Crystal record: CdSn3O4 (I4mm)

The starting structure is that of SnO (P4/nmm), with 1/4 of the Sn replaced by Cd in one ordered arrangement.

Method
The geometry is from HSE06+D3 (VASP, 520 eV cutoff) under symmetry constraints. Values from r2SCAN+D3(BJ) (our DFT code) and the machine-learned potential MACE-MPA-0+D3(BJ) follow a separate relaxation.

Computing times, on virtual CPUs of a shared AMD EPYC server
Method | k-points | One run
HSE06+D3 (VASP) | 3×3×3 | not given
r2SCAN+D3(BJ) (our DFT code) | 7×7×7 | 91 s on 1 CPU
r2SCAN+rVV10 (VASP) | 7×7×7 | not given
OFR2 (VASP) | 7×7×7 | not given
MACE-MPA-0+D3(BJ) | n/a | under 1 s on 1 CPU
One run is the wall time to compute the 8-atom cell from scratch, at fixed geometry with those k-points, plus any analysis of its bands, orbitals and charges, which differs between methods. Semilocal runs correct the energies, forces and stresses of HSE06+D3 (VASP) for a coarse k-mesh, and a single run's time leaves them out.

A machine-learned potential finds that this structure, once disturbed, distorts and gains at least 33 meV per atom. HSE06+D3 (VASP): In tests on layered crystals, this functional mostly had a layer's own lattice within 1%, but put the layers 2 to 3% too far apart. The HSE06+D3 k-mesh is coarse, which can put its gap about 0.05 eV off.

Properties
Property | HSE06+D3 | r2SCAN+D3(BJ) | MACE-MPA-0+D3(BJ)
Band gap (eV) | 0.82 | 0.60 | n/a
Formation energy (eV/atom) | n/a | −1.297 | −1.345
Volume per atom (Å³) | 16.77 | 16.51 | 17.93
Harmonic-mean electron mass (m_e) | n/a | 0.689 | n/a
Harmonic-mean hole mass (m_e) | n/a | 0.66 | n/a

In HSE06+D3 the gap is indirect. rVV10 in our DFT code disagrees on the harmonic-mean electron mass, giving 0.881 m_e. LDA in the program VASP disagrees on the band gap, giving 0.34 eV.

Stability
At 0 K, rVV10 in our DFT code finds it unstable against strain.

Structure
The crystal is tetragonal (I4mm). Its primitive cell in POSCAR format:
CdSn3O4
1.0
-2.6887 2.6887 4.6388
2.6887 -2.6887 4.6388
2.6887 2.6887 -4.6388
O Cd Sn
4 1 3
Direct
0.4908 0.4908 0.4861
0.0047 0.4908 0
0.0047 0.0047 0.5139
0.4908 0.0047 0
0.8694 0.8694 0
0.3721 0.3721 0
0.6338 0.1338 0.5
0.1338 0.6338 0.5